Mn3FeF10 (P21/c)

The starting structure is that of CdMnF5 (P21/c), with the Mn on one of its sites replaced by Fe, and Cd replaced by Mn.

VASP relaxed the atoms and the lattice in PBE+U, with PBE PAW potentials (F, Mn_pv, Fe_pv), a 520 eV cutoff, Gaussian smearing of 0.05 eV, U = 3.9 eV on Mn d, U = 5.3 eV on Fe d and 3×4×3 k-points along the computed cell's own vectors. r2SCAN was run once at that geometry, with no U, from the same starting spins. The spins are collinear and spin–orbit coupling is left out, so no moment has an orbital part. An atom's moment is the part within a sphere round it, so the atoms' moments needn't add up to the cell's. In a test, such moments on V to Ni lay typically 0.2 to 0.4 μB from measured ordered moments. In a test, a search of spin orders like the one below ended with antiparallel spins for three in four known antiferromagnets, and with parallel ones for seven in eight ferromagnets.

Computing times, on virtual CPUs of a shared Intel Xeon server
Method | k-points | Work | Runs | Total CPU time
PBE+U (VASP) | 3×4×3 | 1 cell of 28 atoms, relaxed | 4 | 4.4 h
r2SCAN (VASP) | 3×4×3 | 1 cell of 28 atoms, fixed geometry | 1 | 3.6 h
A total includes any relaxation, mostly from another method's geometry, and further runs for band edges, spin states, other properties or references, whose cells and meshes can differ.

The PBE+U formation energy is against the pure elements, each relaxed by the same method but with no U on Mn or Fe. It includes the fitted corrections of Wang et al. (2021) that the Materials Project uses: −0.462 eV for each F, −1.668 eV for each Mn and −2.256 eV for each Fe. In a test on known compounds, such values lay typically 0.05 eV per atom from measured enthalpies, and over 0.18 in one case of ten. It doesn't show whether the crystal is stable against other compounds.

The crystal is monoclinic (P21/c). Its 28-atom cell in extended XYZ format, in Å:
28
Lattice="7.7915 0 -0.0019 0 6.3228 0 -3.8367 0 7.8959" pbc="T T T"
F 0.322 4.425 0.138
F -1.596 5.059 4.086
F 3.835 3.891 3.934
F 1.916 5.593 7.882
F -0.449 4.448 7.736
F 3.633 1.898 7.756
F 1.469 5.037 3.788
F -0.081 0.175 1.878
F 1.946 3.364 5.858
F 4.035 6.148 6.016
F 2.485 1.286 4.106
F 0.12 2.432 3.96
F -1.999 2.987 5.826
F 5.954 3.336 2.068
F 2.009 2.959 2.036
F 5.551 1.263 3.808
F 2.038 0.73 0.012
F 3.864 6.12 1.91
F 4.404 1.875 0.158
F 0.09 0.202 5.984
Mn -1.918 3.161 3.948
Mn 0 0 0
Mn 5.887 3.38 0.008
Mn -0.013 0.218 3.938
Mn 3.968 6.104 3.956
Mn -1.932 2.943 7.886
Fe 3.896 0 -0.001
Fe 1.977 3.161 3.947

Spin moments in μB, in the same order of atoms:
PBE+U: 0.01 0.01 0.10 0.10 0.10 0.01 0.10 0.00 0.10 0.00 0.10 0.10 0.00 0.00 0.10 0.01 0.10 0.10 0.10 0.10 4.01 4.01 4.66 4.66 4.66 4.66 4.46 4.46
r2SCAN: 0.04 0.04 0.13 0.13 0.13 0.04 0.13 0.02 0.13 0.02 0.13 0.13 0.02 0.02 0.13 0.04 0.13 0.13 0.13 0.13 3.99 3.99 4.58 4.58 4.58 4.58 4.32 4.32

Property | Method and value
Net spin moment of the 28-atom cell | PBE+U gives 38.00 μB, r2SCAN gives 38.01 μB
Formation energy | PBE+U gives −2.823 eV/atom
Volume | PBE+U gives 13.89 Å³ per atom

In PBE+U the state given has parallel spins, and a gap at the computed k-points. Its spins started with sizes of 5 μB on Mn and 5 μB on Fe. The crystal was first relaxed from a start with parallel spins, and two other patterns of signs were then tried at that geometry. The first state is the one given. The nearest other had antiparallel spins that don't cancel, with a net moment of 2.00 μB for this cell, and lay 3 meV per atom of Fe or Mn above it. So small a difference leaves the true order open. The relaxation kept the symmetry of the atoms and their starting spins. Any distortions of under 0.02 Å were then averaged out.